Sc4RuPd2Zn (R-3m)

Sc4RuPd2Zn was built from Sc4PtPd2Zn (R-3m) by replacing Pt by Ru.

How was it computed?
r2SCAN: meta-GGA DFT (our DFT code), gave the structure
HSE06: hybrid DFT (our DFT code), relaxed for itself
PBEsol: plane-wave DFT (our DFT code), relaxed for itself
HISS+SOC: hybrid DFT (our DFT code), relaxed for itself

Computing times, on virtual CPUs of a shared AMD EPYC server
Method | k-points | One run
r2SCAN (our DFT code) | 9×9×9 | 72 s on 1 CPU
PBEsol (our DFT code) | 9×9×9 | 48 s on 1 CPU
mBEEF (VASP) | 9×9×9 | not given
r2SCAN+rVV10 (our DFT code) | 9×9×9 | 44 s on 1 CPU
HSE06 (our DFT code) | 7×7×7 | 49 s on 8 CPUs
HISS+SOC (our DFT code) | 7×7×7 | 4.8 min on 16 CPUs
One run is the wall time to compute the 8-atom cell from scratch, at fixed geometry with those k-points, plus any analysis of its bands, orbitals and charges, which differs between methods.

HSE06 tends to make a metal's bands too wide and its moments too large, so a GGA is often nearer to measurement. HISS+SOC tends to make a metal's bands too wide and its moments too large, so a GGA is often nearer to measurement. HISS is a doubly range-separated hybrid on PBE, with exact exchange only at middle range. The density of states is a broadened average over interpolated bands, and can be 20% or more from the value at the Fermi level itself.

Where are the atoms?
The crystal is trigonal (R-3m). Its primitive cell in POSCAR format:
Sc4RuPd2Zn
1.0
2.3119 4.0044 0
-2.3119 4.0044 0
0 -2.6696 7.6034
Sc Zn Pd Ru
4 1 2 1
Direct
0.1207 0.1207 0.362
0.8793 0.8793 0.638
0.3717 0.3717 0.1151
0.6283 0.6283 0.8849
0.5 0.5 0.5
0.25 0.25 0.7501
0.75 0.75 0.2499
0 0 0

What is known of its stability?
At 0 K, PBEsol finds no imaginary vibration at the zone centre.

What does the calculation predict?
Formation energy (eV/atom): r2SCAN gives −0.745, HSE06 gives −0.829, PBEsol gives −0.699
Volume per atom (Å³): r2SCAN gives 17.60, HSE06 gives 17.72, PBEsol gives 17.16, HISS+SOC gives 17.68
Bulk modulus (GPa): r2SCAN gives 115, HSE06 gives 111, PBEsol gives 118
Density of states at E_F (states/eV per atom): r2SCAN gives 0.53, HSE06 gives 0.44, PBEsol gives 0.57, HISS+SOC gives 0.41
Shear modulus (GPa): r2SCAN gives 48, HSE06 gives 51, PBEsol gives 49
Debye temperature from elasticity (K): r2SCAN gives 345, HSE06 gives 355, PBEsol gives 347

It has no band gap in r2SCAN. It has none in HSE06 or HISS+SOC either.